Relaxed structures: Co4NiSi10

Hydrostatic pressure was applied to Co4NiSi10. The atoms and the lattice relaxed at each pressure.

Co4NiSi10 (Immm), relaxed in LDA (CP2K):
{"group": "Immm", "cell": {"a": 3.731, "b": 5.278, "c": 18.675}, "sites": [["Co", "4i", 0, 0, 0.0993], ["Co", "4i", 0, 0, 0.3005], ["Ni", "2c", 0, 0, 0.5], ["Si", "4g", 0, 0.2475, 0], ["Si", "8l", 0, 0.2492, 0.2003], ["Si", "8l", 0, 0.2522, 0.3985]]}

Co4NiSi10 (Immm), at 2 GPa, relaxed in r2SCAN (VASP):
{"group": "Immm", "cell": {"a": 3.749, "b": 5.298, "c": 18.764}, "sites": [["Co", "4i", 0, 0, 0.0993], ["Co", "4i", 0, 0, 0.3004], ["Ni", "2c", 0, 0, 0.5], ["Si", "4g", 0, 0.2472, 0], ["Si", "8l", 0, 0.2491, 0.2003], ["Si", "8l", 0, 0.2523, 0.3984]]}

Co4NiSi10 (Immm), at 2 GPa, relaxed in PBEsol (VASP):
{"group": "Immm", "cell": {"a": 3.748, "b": 5.301, "c": 18.758}, "sites": [["Co", "4i", 0, 0, 0.0994], ["Co", "4i", 0, 0, 0.3004], ["Ni", "2c", 0, 0, 0.5], ["Si", "4g", 0, 0.2472, 0], ["Si", "8l", 0, 0.2492, 0.2004], ["Si", "8l", 0, 0.2523, 0.3985]]}

Co4NiSi10 (Immm), at 2 GPa, relaxed in LDA (CP2K):
{"group": "Immm", "cell": {"a": 3.719, "b": 5.259, "c": 18.613}, "sites": [["Co", "4i", 0, 0, 0.0993], ["Co", "4i", 0, 0, 0.3004], ["Ni", "2c", 0, 0, 0.5], ["Si", "4g", 0, 0.2476, 0], ["Si", "8l", 0, 0.2492, 0.2003], ["Si", "8l", 0, 0.2522, 0.3985]]}

Co4NiSi10 (Immm), at 4 GPa, relaxed in r2SCAN (VASP):
{"group": "Immm", "cell": {"a": 3.737, "b": 5.281, "c": 18.705}, "sites": [["Co", "4i", 0, 0, 0.0993], ["Co", "4i", 0, 0, 0.3004], ["Ni", "2c", 0, 0, 0.5], ["Si", "4g", 0, 0.2473, 0], ["Si", "8l", 0, 0.2491, 0.2003], ["Si", "8l", 0, 0.2523, 0.3985]]}

Co4NiSi10 (Immm), at 4 GPa, relaxed in PBEsol (VASP):
{"group": "Immm", "cell": {"a": 3.736, "b": 5.283, "c": 18.697}, "sites": [["Co", "4i", 0, 0, 0.0994], ["Co", "4i", 0, 0, 0.3004], ["Ni", "2c", 0, 0, 0.5], ["Si", "4g", 0, 0.2473, 0], ["Si", "8l", 0, 0.2492, 0.2003], ["Si", "8l", 0, 0.2522, 0.3985]]}

Co4NiSi10 (Immm), at 4 GPa, relaxed in LDA (CP2K):
{"group": "Immm", "cell": {"a": 3.708, "b": 5.242, "c": 18.554}, "sites": [["Co", "4i", 0, 0, 0.0993], ["Co", "4i", 0, 0, 0.3004], ["Ni", "2c", 0, 0, 0.5], ["Si", "4g", 0, 0.2476, 0], ["Si", "8l", 0, 0.2492, 0.2003], ["Si", "8l", 0, 0.2522, 0.3986]]}

Co4NiSi10 (Immm), at 8 GPa, relaxed in r2SCAN (VASP):
{"group": "Immm", "cell": {"a": 3.714, "b": 5.25, "c": 18.592}, "sites": [["Co", "4i", 0, 0, 0.0993], ["Co", "4i", 0, 0, 0.3004], ["Ni", "2c", 0, 0, 0.5], ["Si", "4g", 0, 0.2474, 0], ["Si", "8l", 0, 0.2491, 0.2003], ["Si", "8l", 0, 0.2522, 0.3985]]}

Co4NiSi10 (Immm), at 8 GPa, relaxed in PBEsol (VASP):
{"group": "Immm", "cell": {"a": 3.714, "b": 5.25, "c": 18.583}, "sites": [["Co", "4i", 0, 0, 0.0994], ["Co", "4i", 0, 0, 0.3004], ["Ni", "2c", 0, 0, 0.5], ["Si", "4g", 0, 0.2474, 0], ["Si", "8l", 0, 0.2492, 0.2003], ["Si", "8l", 0, 0.2521, 0.3985]]}

Co4NiSi10 (Immm), at 8 GPa, relaxed in LDA (CP2K):
{"group": "Immm", "cell": {"a": 3.686, "b": 5.21, "c": 18.443}, "sites": [["Co", "4i", 0, 0, 0.0993], ["Co", "4i", 0, 0, 0.3004], ["Ni", "2c", 0, 0, 0.5], ["Si", "4g", 0, 0.2477, 0], ["Si", "8l", 0, 0.2493, 0.2003], ["Si", "8l", 0, 0.2521, 0.3986]]}
